Relaxed structures: NiRu

Films of NiRu with (110) faces were cut to different thicknesses. Each has the bulk's composition, and bare surfaces. Indices refer to the conventional cell of the ordered crystal (P4/mmm). On the cubic axes of the simpler crystal in which Ru and Ni aren't told apart, (110) is of the type {100}. The in-plane lattice was held at the bulk's, and all atoms relaxed.

NiRu (P4/mmm), relaxed in r2SCAN (VASP):
{"group": "P4/mmm", "cell": {"a": 2.57, "c": 3.656}, "sites": [["Ni", "1a", 0, 0, 0], ["Ru", "1d", 0.5, 0.5, 0.5]]}

The (110) surface of NiRu (P4/mmm), 5.4 Å film, relaxed in r2SCAN (VASP):
6
Lattice="3.6559 0 0 0 3.635 0 0 0 16.6173" pbc="T T F"
Ru 1.828 0 6.538
Ni 0 1.817 6.594
Ni 0 0 8.309
Ru 1.828 1.817 8.309
Ni 0 1.817 10.024
Ru 1.828 0 10.079

The (110) surface of NiRu (P4/mmm), 7.2 Å film, relaxed in r2SCAN (VASP):
8
Lattice="3.6559 0 0 0 3.635 0 0 0 18.4259" pbc="T T F"
Ru 1.828 0 6.55
Ni 0 1.817 6.553
Ru 1.828 1.817 8.218
Ni 0 0 8.318
Ni 0 1.817 10.107
Ru 1.828 0 10.208
Ni 0 0 11.873
Ru 1.828 1.817 11.876

The (110) surface of NiRu (P4/mmm), 9.0 Å film, relaxed in r2SCAN (VASP):
10
Lattice="3.6559 0 0 0 3.635 0 0 0 20.2345" pbc="T T F"
Ru 1.828 0 6.544
Ni 0 1.817 6.57
Ru 1.828 1.817 8.244
Ni 0 0 8.315
Ru 1.828 0 10.117
Ni 0 1.817 10.117
Ni 0 0 11.919
Ru 1.828 1.817 11.991
Ru 1.828 0 13.69
Ni 0 1.817 13.665

The (110) surface of NiRu (P4/mmm), 10.9 Å film, relaxed in r2SCAN (VASP):
12
Lattice="3.6559 0 0 0 3.635 0 0 0 22.0432" pbc="T T F"
Ru 1.828 0 6.526
Ni 0 1.817 6.574
Ru 1.828 1.817 8.248
Ni 0 0 8.298
Ru 1.828 0 10.115
Ni 0 1.817 10.122
Ni 0 0 11.921
Ru 1.828 1.817 11.928
Ni 0 1.817 13.745
Ru 1.828 0 13.795
Ni 0 0 15.469
Ru 1.828 1.817 15.517
